HgHfF6 (R-3)

HgHfF6 was built from HgSnF6 (R-3) by replacing Sn by Hf. Relaxed with PBEsol (GPAW) in place of PBEsol (our DFT code), this cell has proportions that differ by 5%, so its geometry is uncertain.

Our DFT code relaxed the cell in PBEsol, with our DFT code's soft PAW datasets, plane waves to 420 eV, Gaussian smearing of 0.02 eV. A copy was also relaxed with the hybrid HSE06 (our DFT code) and the machine-learned potential PET-MAD-S 1.6.

Computing times, on virtual CPUs of a shared AMD EPYC server
Method | k-points | One run
PBEsol (our DFT code) | 6×6×6 | 25 s on 1 CPU
r2SCAN (VASP) | 6×6×6 | not given
SCAN+rVV10 (VASP) | 6×6×6 | not given
DD-r2SCANH (VASP) | 3×3×3 | not given
HSE06 (our DFT code) | 3×3×3 | 32 s on 1 CPU
PET-MAD-S 1.6 | n/a | under 1 s on 1 CPU
One run is the wall time to compute the 8-atom cell from scratch, at fixed geometry with those k-points, plus any analysis of its bands, orbitals and charges, which differs between methods. One run of DD-r2SCANH (VASP) leaves out the run for its permittivity. Semilocal runs correct the energies, forces and stresses of HSE06 (our DFT code) for a coarse k-mesh, and a single run's time leaves them out.

Spin-orbit coupling is left out of the properties listed below, though the crystal holds Hg. The HSE06 k-mesh is coarse, which can put its gap about 0.05 eV off.

Band gap (eV): PBEsol gives 3.67, HSE06 gives 5.81
Formation energy (eV/atom): PBEsol gives −2.856, HSE06 gives −3.040, PET-MAD-S 1.6 gives −3.126
Volume per atom (Å³): PBEsol gives 18.50, HSE06 gives 19.83, PET-MAD-S 1.6 gives 16.26
Mean static permittivity: PBEsol gives 7.6
Bulk modulus (GPa): PBEsol gives 5, HSE06 gives 13, PET-MAD-S 1.6 gives 11
Harmonic-mean electron mass (m_e): PBEsol gives 0.716, HSE06 gives 0.704

In PBEsol the gap is indirect; the valence edge is mainly F p and Hg d; the conduction edge is mainly Hg s. In GPAW, PBEsol gives a volume per atom of 17.61 Å³. The hybrid DD-r2SCANH in the program VASP disagrees on the band gap, giving 9.12 eV. LDA in the program GPAW has no result, as its relaxation didn't settle in 14 steps.

At 0 K, PBEsol finds no imaginary vibration at the zone centre.

{"space_group": "R-3 (No. 148, hexagonal axes)", "abc_angstrom": [5.868, 5.868, 14.889], "angles": [90, 90, 120], "sites": [["F", "18f", 0.1043, 0.3568, 0.0892], ["Hf", "3b", 0, 0, 0.5], ["Hg", "3a", 0, 0, 0]]}

Hf has 6 F at 2.00 Å; Hg has 6 F at 2.29 Å.